Relaxed structures: NbIr

In NbIr, one Ir atom in 16 was replaced by Al, Ge or As. All runs used one cell of 32 atoms, in which the atoms and the lattice relaxed.

Al substituting for Ir in NbIr (P4/mmm), 1 in 16, relaxed in r2SCAN:
{"group": "I4/mmm", "cell": {"a": 8.075, "c": 15.589}, "sites": [["Al", "2a", 0, 0, 0], ["Ir", "2b", 0, 0, 0.5], ["Ir", "4c", 0, 0.5, 0], ["Ir", "4d", 0, 0.5, 0.25], ["Ir", "4e", 0, 0, 0.2425], ["Ir", "8f", 0.25, 0.25, 0.25], ["Ir", "8h", 0.247, 0.247, 0], ["Nb", "16n", 0, 0.2432, 0.3745], ["Nb", "16n", 0, 0.2599, 0.1269]]}

Al substituting for Ir in NbIr (P4/mmm), 1 in 16, relaxed in PBEsol:
{"group": "I4/mmm", "cell": {"a": 8.01, "c": 15.554}, "sites": [["Al", "2a", 0, 0, 0], ["Ir", "2b", 0, 0, 0.5], ["Ir", "4c", 0, 0.5, 0], ["Ir", "4d", 0, 0.5, 0.25], ["Ir", "4e", 0, 0, 0.2447], ["Ir", "8f", 0.25, 0.25, 0.25], ["Ir", "8h", 0.2475, 0.2475, 0], ["Nb", "16n", 0, 0.2446, 0.3747], ["Nb", "16n", 0, 0.2584, 0.1269]]}

Al substituting for Ir in NbIr (P4/mmm), 1 in 16, relaxed in r2SCAN+SOC:
{"group": "I4/mmm", "cell": {"a": 8.072, "c": 15.6}, "sites": [["Al", "2a", 0, 0, 0], ["Ir", "2b", 0, 0, 0.5], ["Ir", "4c", 0, 0.5, 0], ["Ir", "4d", 0, 0.5, 0.25], ["Ir", "4e", 0, 0, 0.2421], ["Ir", "8f", 0.25, 0.25, 0.25], ["Ir", "8h", 0.2471, 0.2471, 0], ["Nb", "16n", 0, 0.2428, 0.3744], ["Nb", "16n", 0, 0.2603, 0.1267]]}

Al substituting for Ir in NbIr (P4/mmm), 1 in 16, relaxed in HSE06:
{"group": "I4/mmm", "cell": {"a": 8.055, "c": 15.483}, "sites": [["Al", "2a", 0, 0, 0], ["Ir", "2b", 0, 0, 0.5], ["Ir", "4c", 0, 0.5, 0], ["Ir", "4d", 0, 0.5, 0.25], ["Ir", "4e", 0, 0, 0.2382], ["Ir", "8f", 0.25, 0.25, 0.25], ["Ir", "8h", 0.2471, 0.2471, 0], ["Nb", "16n", 0, 0.2405, 0.3741], ["Nb", "16n", 0, 0.2633, 0.1268]]}

Ge substituting for Ir in NbIr (P4/mmm), 1 in 16, relaxed in r2SCAN:
{"group": "I4/mmm", "cell": {"a": 8.059, "c": 15.62}, "sites": [["Ge", "2a", 0, 0, 0], ["Ir", "2b", 0, 0, 0.5], ["Ir", "4c", 0, 0.5, 0], ["Ir", "4d", 0, 0.5, 0.25], ["Ir", "4e", 0, 0, 0.2457], ["Ir", "8f", 0.25, 0.25, 0.25], ["Ir", "8h", 0.2492, 0.2492, 0], ["Nb", "16n", 0, 0.2459, 0.3744], ["Nb", "16n", 0, 0.2566, 0.1269]]}

Ge substituting for Ir in NbIr (P4/mmm), 1 in 16, relaxed in PBEsol:
{"group": "I4/mmm", "cell": {"a": 7.999, "c": 15.573}, "sites": [["Ge", "2a", 0, 0, 0], ["Ir", "2b", 0, 0, 0.5], ["Ir", "4c", 0, 0.5, 0], ["Ir", "4d", 0, 0.5, 0.25], ["Ir", "4e", 0, 0, 0.2469], ["Ir", "8f", 0.25, 0.25, 0.25], ["Ir", "8h", 0.2494, 0.2494, 0], ["Nb", "16n", 0, 0.2468, 0.3745], ["Nb", "16n", 0, 0.2556, 0.1268]]}

Ge substituting for Ir in NbIr (P4/mmm), 1 in 16, relaxed in r2SCAN+SOC:
{"group": "I4/mmm", "cell": {"a": 8.054, "c": 15.637}, "sites": [["Ge", "2a", 0, 0, 0], ["Ir", "2b", 0, 0, 0.5], ["Ir", "4c", 0, 0.5, 0], ["Ir", "4d", 0, 0.5, 0.25], ["Ir", "4e", 0, 0, 0.2455], ["Ir", "8f", 0.25, 0.25, 0.25], ["Ir", "8h", 0.2492, 0.2492, 0], ["Nb", "16n", 0, 0.2457, 0.3743], ["Nb", "16n", 0, 0.2568, 0.1268]]}

Ge substituting for Ir in NbIr (P4/mmm), 1 in 16, relaxed in HSE06:
{"group": "I4/mmm", "cell": {"a": 8.025, "c": 15.557}, "sites": [["Ge", "2a", 0, 0, 0], ["Ir", "2b", 0, 0, 0.5], ["Ir", "4c", 0, 0.5, 0], ["Ir", "4d", 0, 0.5, 0.25], ["Ir", "4e", 0, 0, 0.2434], ["Ir", "8f", 0.25, 0.25, 0.25], ["Ir", "8h", 0.2488, 0.2488, 0], ["Nb", "16n", 0, 0.2439, 0.3742], ["Nb", "16n", 0, 0.259, 0.1272]]}

As substituting for Ir in NbIr (P4/mmm), 1 in 16, relaxed in r2SCAN:
{"group": "I4/mmm", "cell": {"a": 8.056, "c": 15.637}, "sites": [["As", "2a", 0, 0, 0], ["Ir", "2b", 0, 0, 0.5], ["Ir", "4c", 0, 0.5, 0], ["Ir", "4d", 0, 0.5, 0.25], ["Ir", "4e", 0, 0, 0.2458], ["Ir", "8f", 0.25, 0.25, 0.25], ["Ir", "8h", 0.249, 0.249, 0.5], ["Nb", "16n", 0, 0.2466, 0.3741], ["Nb", "16n", 0, 0.2564, 0.127]]}

As substituting for Ir in NbIr (P4/mmm), 1 in 16, relaxed in PBEsol:
{"group": "I4/mmm", "cell": {"a": 7.999, "c": 15.576}, "sites": [["As", "2a", 0, 0, 0], ["Ir", "2b", 0, 0, 0.5], ["Ir", "4c", 0, 0.5, 0], ["Ir", "4d", 0, 0.5, 0.25], ["Ir", "4e", 0, 0, 0.2466], ["Ir", "8f", 0.25, 0.25, 0.25], ["Ir", "8h", 0.249, 0.249, 0.5], ["Nb", "16n", 0, 0.2471, 0.3742], ["Nb", "16n", 0, 0.2557, 0.1269]]}

As substituting for Ir in NbIr (P4/mmm), 1 in 16, relaxed in r2SCAN+SOC:
{"group": "I4/mmm", "cell": {"a": 8.049, "c": 15.661}, "sites": [["As", "2a", 0, 0, 0], ["Ir", "2b", 0, 0, 0.5], ["Ir", "4c", 0, 0.5, 0], ["Ir", "4d", 0, 0.5, 0.25], ["Ir", "4e", 0, 0, 0.2459], ["Ir", "8f", 0.25, 0.25, 0.25], ["Ir", "8h", 0.2492, 0.2492, 0.5], ["Nb", "16n", 0, 0.2466, 0.3741], ["Nb", "16n", 0, 0.2564, 0.127]]}

As substituting for Ir in NbIr (P4/mmm), 1 in 16, relaxed in HSE06:
{"group": "I4/mmm", "cell": {"a": 8.012, "c": 15.597}, "sites": [["As", "2a", 0, 0, 0], ["Ir", "2b", 0, 0, 0.5], ["Ir", "4c", 0, 0.5, 0], ["Ir", "4d", 0, 0.5, 0.25], ["Ir", "4e", 0, 0, 0.2443], ["Ir", "8f", 0.25, 0.25, 0.25], ["Ir", "8h", 0.2498, 0.2498, 0.5], ["Nb", "16n", 0, 0.2453, 0.374], ["Nb", "16n", 0, 0.258, 0.1274]]}

As substituting for Ir in NbIr (P4/mmm), 1 in 16, relaxed in HISS:
{"group": "I4/mmm", "cell": {"a": 7.998, "c": 15.552}, "sites": [["As", "2a", 0, 0, 0], ["Ir", "2b", 0, 0, 0.5], ["Ir", "4c", 0, 0.5, 0], ["Ir", "4d", 0, 0.5, 0.25], ["Ir", "4e", 0, 0, 0.2433], ["Ir", "8f", 0.25, 0.25, 0.25], ["Ir", "8h", 0.2498, 0.2498, 0], ["Nb", "16n", 0, 0.2447, 0.3738], ["Nb", "16n", 0, 0.2584, 0.1274]]}
